Relaxed structures: Ru3AlNi2

In Ru3AlNi2, every Ru atom was replaced by Fe, Co, Cu or Mo. Each began in the structure of Ru3AlNi2, and the atoms and the lattice relaxed within its symmetry.

Ru3AlNi2 (P3m1), relaxed in r2SCAN:
{"group": "P3m1", "cell": {"a": 2.695, "c": 12.085}, "sites": [["Al", "1a", 0, 0, 0.5706], ["Ni", "1a", 0, 0, 0.2573], ["Ni", "1c", "2/3", "1/3", 0.4167], ["Ru", "1a", 0, 0, 0.9199], ["Ru", "1c", "2/3", "1/3", 0.0916], ["Ru", "1c", "2/3", "1/3", 0.744]]}

Ru3AlNi2 (P3m1), relaxed in r2SCAN+rVV10:
{"group": "P3m1", "cell": {"a": 2.687, "c": 12.06}, "sites": [["Al", "1a", 0, 0, 0.5704], ["Ni", "1a", 0, 0, 0.2574], ["Ni", "1c", "2/3", "1/3", 0.4163], ["Ru", "1a", 0, 0, 0.9199], ["Ru", "1c", "2/3", "1/3", 0.0918], ["Ru", "1c", "2/3", "1/3", 0.7441]]}

Ru3AlNi2 (P3m1), relaxed in HISS:
{"group": "P3m1", "cell": {"a": 2.678, "c": 11.926}, "sites": [["Al", "1a", 0, 0, 0.571], ["Ni", "1a", 0, 0, 0.2553], ["Ni", "1c", "2/3", "1/3", 0.4194], ["Ru", "1a", 0, 0, 0.9199], ["Ru", "1c", "2/3", "1/3", 0.0907], ["Ru", "1c", "2/3", "1/3", 0.7437]]}

Fe3AlNi2 (P3m1), spin-polarized, relaxed in PBEsol (doubtful):
{"group": "P3m1", "cell": {"a": 2.519, "c": 11.698}, "sites": [["Al", "1a", 0, 0, 0.5842], ["Fe", "1a", 0, 0, 0.9168], ["Fe", "1c", "2/3", "1/3", 0.0782], ["Fe", "1c", "2/3", "1/3", 0.7568], ["Ni", "1a", 0, 0, 0.246], ["Ni", "1c", "2/3", "1/3", 0.4181]]}

Fe3AlNi2 (P3m1), spin-polarized, relaxed in r2SCAN+rVV10:
{"group": "P3m1", "cell": {"a": 2.569, "c": 12.359}, "sites": [["Al", "1a", 0, 0, 0.5719], ["Fe", "1a", 0, 0, 0.9195], ["Fe", "1c", "2/3", "1/3", 0.0937], ["Fe", "1c", "2/3", "1/3", 0.7439], ["Ni", "1a", 0, 0, 0.2551], ["Ni", "1c", "2/3", "1/3", 0.4159]]}

Fe3AlNi2 (P3m1), spin-polarized, relaxed in HISS:
{"group": "P3m1", "cell": {"a": 2.671, "c": 12.488}, "sites": [["Al", "1a", 0, 0, 0.5658], ["Fe", "1a", 0, 0, 0.9207], ["Fe", "1c", "2/3", "1/3", 0.0974], ["Fe", "1c", "2/3", "1/3", 0.7424], ["Ni", "1a", 0, 0, 0.2576], ["Ni", "1c", "2/3", "1/3", 0.4161]]}

Co3AlNi2 (P3m1), spin-polarized, relaxed in PBEsol:
{"group": "P3m1", "cell": {"a": 2.534, "c": 11.707}, "sites": [["Al", "1a", 0, 0, 0.5842], ["Co", "1a", 0, 0, 0.9169], ["Co", "1c", "2/3", "1/3", 0.0809], ["Co", "1c", "2/3", "1/3", 0.7519], ["Ni", "1a", 0, 0, 0.2475], ["Ni", "1c", "2/3", "1/3", 0.4186]]}

Co3AlNi2 (P3m1), spin-polarized, relaxed in r2SCAN+rVV10:
{"group": "P3m1", "cell": {"a": 2.542, "c": 11.838}, "sites": [["Al", "1a", 0, 0, 0.5813], ["Co", "1a", 0, 0, 0.9173], ["Co", "1c", "2/3", "1/3", 0.0826], ["Co", "1c", "2/3", "1/3", 0.7538], ["Ni", "1a", 0, 0, 0.2479], ["Ni", "1c", "2/3", "1/3", 0.417]]}

Co3AlNi2 (P3m1), spin-polarized, relaxed in HISS:
{"group": "P3m1", "cell": {"a": 2.641, "c": 12.255}, "sites": [["Al", "1a", 0, 0, 0.5733], ["Co", "1a", 0, 0, 0.9216], ["Co", "1c", "2/3", "1/3", 0.0876], ["Co", "1c", "2/3", "1/3", 0.747], ["Ni", "1a", 0, 0, 0.2539], ["Ni", "1c", "2/3", "1/3", 0.4166]]}

Cu3AlNi2 (P3m1), spin-polarized, relaxed in PBEsol:
{"group": "P3m1", "cell": {"a": 2.57, "c": 12.04}, "sites": [["Al", "1a", 0, 0, 0.5754], ["Cu", "1a", 0, 0, 0.9185], ["Cu", "1c", "2/3", "1/3", 0.0878], ["Cu", "1c", "2/3", "1/3", 0.7483], ["Ni", "1a", 0, 0, 0.2532], ["Ni", "1c", "2/3", "1/3", 0.4168]]}

Cu3AlNi2 (P3m1), spin-polarized, relaxed in r2SCAN+rVV10:
{"group": "P3m1", "cell": {"a": 2.568, "c": 12.045}, "sites": [["Al", "1a", 0, 0, 0.5756], ["Cu", "1a", 0, 0, 0.9185], ["Cu", "1c", "2/3", "1/3", 0.0875], ["Cu", "1c", "2/3", "1/3", 0.7484], ["Ni", "1a", 0, 0, 0.2534], ["Ni", "1c", "2/3", "1/3", 0.4167]]}

Cu3AlNi2 (P3m1), spin-polarized, relaxed in HISS (doubtful):
{"group": "P3m1", "cell": {"a": 2.622, "c": 12.216}, "sites": [["Al", "1a", 0, 0, 0.5738], ["Cu", "1a", 0, 0, 0.9158], ["Cu", "1c", "2/3", "1/3", 0.0868], ["Cu", "1c", "2/3", "1/3", 0.7456], ["Ni", "1a", 0, 0, 0.2574], ["Ni", "1c", "2/3", "1/3", 0.4207]]}

Mo3AlNi2 (P3m1), unstable to distortion according to a learned potential, relaxed in PBEsol:
{"group": "P3m1", "cell": {"a": 2.718, "c": 12.872}, "sites": [["Al", "1a", 0, 0, 0.5573], ["Mo", "1a", 0, 0, 0.9202], ["Mo", "1c", "2/3", "1/3", 0.1105], ["Mo", "1c", "2/3", "1/3", 0.7333], ["Ni", "1a", 0, 0, 0.2655], ["Ni", "1c", "2/3", "1/3", 0.4132]]}

Mo3AlNi2 (P3m1), unstable to distortion according to a learned potential, relaxed in r2SCAN+rVV10:
{"group": "P3m1", "cell": {"a": 2.719, "c": 12.953}, "sites": [["Al", "1a", 0, 0, 0.5559], ["Mo", "1a", 0, 0, 0.9206], ["Mo", "1c", "2/3", "1/3", 0.1119], ["Mo", "1c", "2/3", "1/3", 0.7318], ["Ni", "1a", 0, 0, 0.2668], ["Ni", "1c", "2/3", "1/3", 0.413]]}

Mo3AlNi2 (P3m1), unstable to distortion according to a learned potential, relaxed in HSE06:
{"group": "P3m1", "cell": {"a": 2.717, "c": 12.958}, "sites": [["Al", "1a", 0, 0, 0.5553], ["Mo", "1a", 0, 0, 0.9205], ["Mo", "1c", "2/3", "1/3", 0.1121], ["Mo", "1c", "2/3", "1/3", 0.7307], ["Ni", "1a", 0, 0, 0.2662], ["Ni", "1c", "2/3", "1/3", 0.4151]]}

Mo3AlNi2 (P3m1), unstable to distortion according to a learned potential, relaxed in HISS:
{"group": "P3m1", "cell": {"a": 2.708, "c": 12.933}, "sites": [["Al", "1a", 0, 0, 0.5542], ["Mo", "1a", 0, 0, 0.9205], ["Mo", "1c", "2/3", "1/3", 0.1125], ["Mo", "1c", "2/3", "1/3", 0.7298], ["Ni", "1a", 0, 0, 0.2673], ["Ni", "1c", "2/3", "1/3", 0.4157]]}

Cu3AlNi2 (P3m1), held on the lattice of Ru3AlNi2, spin-polarized, relaxed in r2SCAN:
{"group": "P3m1", "cell": {"a": 2.695, "c": 12.084}, "sites": [["Al", "1a", 0, 0, 0.5747], ["Cu", "1a", 0, 0, 0.9183], ["Cu", "1c", "2/3", "1/3", 0.0878], ["Cu", "1c", "2/3", "1/3", 0.7478], ["Ni", "1a", 0, 0, 0.2556], ["Ni", "1c", "2/3", "1/3", 0.4157]]}

Cu3AlNi2 (P3m1), held on the lattice of Ru3AlNi2, spin-polarized, relaxed in PBEsol:
{"group": "P3m1", "cell": {"a": 2.683, "c": 12.069}, "sites": [["Al", "1a", 0, 0, 0.574], ["Cu", "1a", 0, 0, 0.9189], ["Cu", "1c", "2/3", "1/3", 0.0888], ["Cu", "1c", "2/3", "1/3", 0.7479], ["Ni", "1a", 0, 0, 0.2538], ["Ni", "1c", "2/3", "1/3", 0.4166]]}

Cu3AlNi2 (P3m1), held on the lattice of Ru3AlNi2, spin-polarized, relaxed in r2SCAN+rVV10:
{"group": "P3m1", "cell": {"a": 2.687, "c": 12.061}, "sites": [["Al", "1a", 0, 0, 0.575], ["Cu", "1a", 0, 0, 0.9185], ["Cu", "1c", "2/3", "1/3", 0.0876], ["Cu", "1c", "2/3", "1/3", 0.7483], ["Ni", "1a", 0, 0, 0.2552], ["Ni", "1c", "2/3", "1/3", 0.4154]]}

Cu3AlNi2 (P3m1), held on the lattice of Ru3AlNi2, spin-polarized, relaxed in HISS:
{"group": "P3m1", "cell": {"a": 2.678, "c": 11.926}, "sites": [["Al", "1a", 0, 0, 0.574], ["Cu", "1a", 0, 0, 0.9159], ["Cu", "1c", "2/3", "1/3", 0.0864], ["Cu", "1c", "2/3", "1/3", 0.7461], ["Ni", "1a", 0, 0, 0.257], ["Ni", "1c", "2/3", "1/3", 0.4206]]}
